Relaxed structures: Ru9Ir5

The amount of Co in Ru9Ir5 was varied, by putting it in place of one Ru atom (site 4 of 9) in cells of 42 and 14 atoms. In each cell the atoms and the lattice relaxed.

Ru9Ir5 (P3m1), relaxed in r2SCAN+rVV10:
{"group": "P3m1", "cell": {"a": 2.707, "c": 30.105}, "sites": [["Ir", "1b", "1/3", "2/3", 0.0331], ["Ir", "1b", "1/3", "2/3", 0.1809], ["Ir", "1b", "1/3", "2/3", 0.6089], ["Ir", "1c", "2/3", "1/3", 0.107], ["Ir", "1c", "2/3", "1/3", 0.5345], ["Ru", "1b", "1/3", "2/3", 0.3224], ["Ru", "1b", "1/3", "2/3", 0.463], ["Ru", "1b", "1/3", "2/3", 0.7503], ["Ru", "1b", "1/3", "2/3", 0.8917], ["Ru", "1c", "2/3", "1/3", 0.2524], ["Ru", "1c", "2/3", "1/3", 0.3931], ["Ru", "1c", "2/3", "1/3", 0.6805], ["Ru", "1c", "2/3", "1/3", 0.8209], ["Ru", "1c", "2/3", "1/3", 0.9614]]}

Co substituting for Ru (site 4 of 9) in Ru9Ir5 (P3m1), 3.7% Co, spin-polarized, relaxed in r2SCAN:
{"group": "P31m", "cell": {"a": 4.695, "c": 30.158}, "sites": [["Co", "1a", 0, 0, 0.5369], ["Ir", "1a", 0, 0, 0.3917], ["Ir", "1a", 0, 0, 0.8184], ["Ir", "1a", 0, 0, 0.967], ["Ir", "2b", "1/3", "2/3", 0.3915], ["Ir", "2b", "1/3", "2/3", 0.8187], ["Ir", "2b", "1/3", "2/3", 0.967], ["Ir", "3c", 0, 0.329, 0.4664], ["Ir", "3c", 0, 0.333, 0.8928], ["Ru", "1a", 0, 0, 0.1083], ["Ru", "1a", 0, 0, 0.25], ["Ru", "1a", 0, 0, 0.6768], ["Ru", "2b", "1/3", "2/3", 0.1083], ["Ru", "2b", "1/3", "2/3", 0.2501], ["Ru", "2b", "1/3", "2/3", 0.5372], ["Ru", "2b", "1/3", "2/3", 0.6772], ["Ru", "3c", 0, 0.3302, 0.6065], ["Ru", "3c", 0, 0.3332, 0.1793], ["Ru", "3c", 0, 0.3333, 0.7469], ["Ru", "3c", 0, 0.3335, 0.0386], ["Ru", "3c", 0, 0.3337, 0.3198]]}

Co substituting for Ru (site 4 of 9) in Ru9Ir5 (P3m1), 3.7% Co, spin-polarized, relaxed in PBEsol:
{"group": "P31m", "cell": {"a": 4.674, "c": 30.026}, "sites": [["Co", "1a", 0, 0, 0.537], ["Ir", "1a", 0, 0, 0.3918], ["Ir", "1a", 0, 0, 0.8183], ["Ir", "1a", 0, 0, 0.9669], ["Ir", "2b", "1/3", "2/3", 0.392], ["Ir", "2b", "1/3", "2/3", 0.8185], ["Ir", "2b", "1/3", "2/3", 0.9669], ["Ir", "3c", 0, 0.3282, 0.4666], ["Ir", "3c", 0, 0.3331, 0.8927], ["Ru", "1a", 0, 0, 0.1084], ["Ru", "1a", 0, 0, 0.2502], ["Ru", "1a", 0, 0, 0.6767], ["Ru", "2b", "1/3", "2/3", 0.1085], ["Ru", "2b", "1/3", "2/3", 0.2502], ["Ru", "2b", "1/3", "2/3", 0.5372], ["Ru", "2b", "1/3", "2/3", 0.6767], ["Ru", "3c", 0, 0.329, 0.6061], ["Ru", "3c", 0, 0.3334, 0.0386], ["Ru", "3c", 0, 0.3334, 0.1794], ["Ru", "3c", 0, 0.3335, 0.3201], ["Ru", "3c", 0, 0.3339, 0.7467]]}

Co substituting for Ru (site 4 of 9) in Ru9Ir5 (P3m1), 3.7% Co, spin-polarized, relaxed in r2SCAN+rVV10:
{"group": "P31m", "cell": {"a": 4.682, "c": 30.081}, "sites": [["Co", "1a", 0, 0, 0.5369], ["Ir", "1a", 0, 0, 0.3917], ["Ir", "1a", 0, 0, 0.8184], ["Ir", "1a", 0, 0, 0.967], ["Ir", "2b", "1/3", "2/3", 0.3916], ["Ir", "2b", "1/3", "2/3", 0.8187], ["Ir", "2b", "1/3", "2/3", 0.9669], ["Ir", "3c", 0, 0.3291, 0.4664], ["Ir", "3c", 0, 0.333, 0.8928], ["Ru", "1a", 0, 0, 0.1083], ["Ru", "1a", 0, 0, 0.25], ["Ru", "1a", 0, 0, 0.6768], ["Ru", "2b", "1/3", "2/3", 0.1084], ["Ru", "2b", "1/3", "2/3", 0.2501], ["Ru", "2b", "1/3", "2/3", 0.5371], ["Ru", "2b", "1/3", "2/3", 0.6771], ["Ru", "3c", 0, 0.3301, 0.6065], ["Ru", "3c", 0, 0.3332, 0.1793], ["Ru", "3c", 0, 0.3334, 0.7469], ["Ru", "3c", 0, 0.3334, 0.0386], ["Ru", "3c", 0, 0.3337, 0.3199]]}

Co substituting for Ru (site 4 of 9) in Ru9Ir5 (P3m1), 11.1% Co, spin-polarized, relaxed in r2SCAN:
14
Lattice="2.7082 0 0 -1.3541 2.3454 0 0 0 30.0101" pbc="T T T"
Ir 0 1.564 1.003
Ir 1.354 0.782 3.239
Ir 0 1.564 5.477
Ru 1.354 0.782 7.648
Ru 0 1.564 9.756
Ru 1.354 0.782 11.864
Co 0 1.564 13.898
Ir 1.354 0.782 15.949
Ir 0 1.564 18.204
Ru 1.354 0.782 20.364
Ru 0 1.564 22.469
Ru 1.354 0.782 24.606
Ru 0 1.564 26.744
Ru 1.354 0.782 28.849

Co substituting for Ru (site 4 of 9) in Ru9Ir5 (P3m1), 11.1% Co, spin-polarized, relaxed in PBEsol:
14
Lattice="2.6966 0 0 -1.3483 2.3353 0 0 0 29.8401" pbc="T T T"
Ir 0 1.557 1.003
Ir 1.348 0.778 3.23
Ir 0 1.557 5.456
Ru 1.348 0.778 7.619
Ru 0 1.557 9.724
Ru 1.348 0.778 11.824
Co 0 1.557 13.82
Ir 1.348 0.778 15.842
Ir 0 1.557 18.074
Ru 1.348 0.778 20.229
Ru 0 1.557 22.33
Ru 1.348 0.778 24.458
Ru 0 1.557 26.585
Ru 1.348 0.778 28.686

Co substituting for Ru (site 4 of 9) in Ru9Ir5 (P3m1), 11.1% Co, spin-polarized, relaxed in r2SCAN+rVV10:
14
Lattice="2.7007 0 0 -1.3504 2.3389 0 0 0 29.929" pbc="T T T"
Ir 0 1.559 1.002
Ir 1.35 0.78 3.231
Ir 0 1.559 5.461
Ru 1.35 0.78 7.627
Ru 0 1.559 9.731
Ru 1.35 0.78 11.834
Co 0 1.559 13.861
Ir 1.35 0.78 15.905
Ir 0 1.559 18.152
Ru 1.35 0.78 20.307
Ru 0 1.559 22.407
Ru 1.35 0.78 24.54
Ru 0 1.559 26.672
Ru 1.35 0.78 28.773

Co substituting for Ru (site 4 of 9) in Ru9Ir5 (P3m1), 11.1% Co, spin-polarized, relaxed in HSE06 (doubtful):
14
Lattice="2.6962 0 0 -1.3481 2.335 0 0 0 29.9591" pbc="T T T"
Ir 0 1.557 0.96
Ir 1.348 0.778 3.208
Ir 0 1.557 5.446
Ru 1.348 0.778 7.603
Ru 0 1.557 9.682
Ru 1.348 0.778 11.758
Co 0 1.557 13.871
Ir 1.348 0.778 16.02
Ir 0 1.557 18.251
Ru 1.348 0.778 20.393
Ru 0 1.557 22.462
Ru 1.348 0.778 24.589
Ru 0 1.557 26.701
Ru 1.348 0.778 28.772
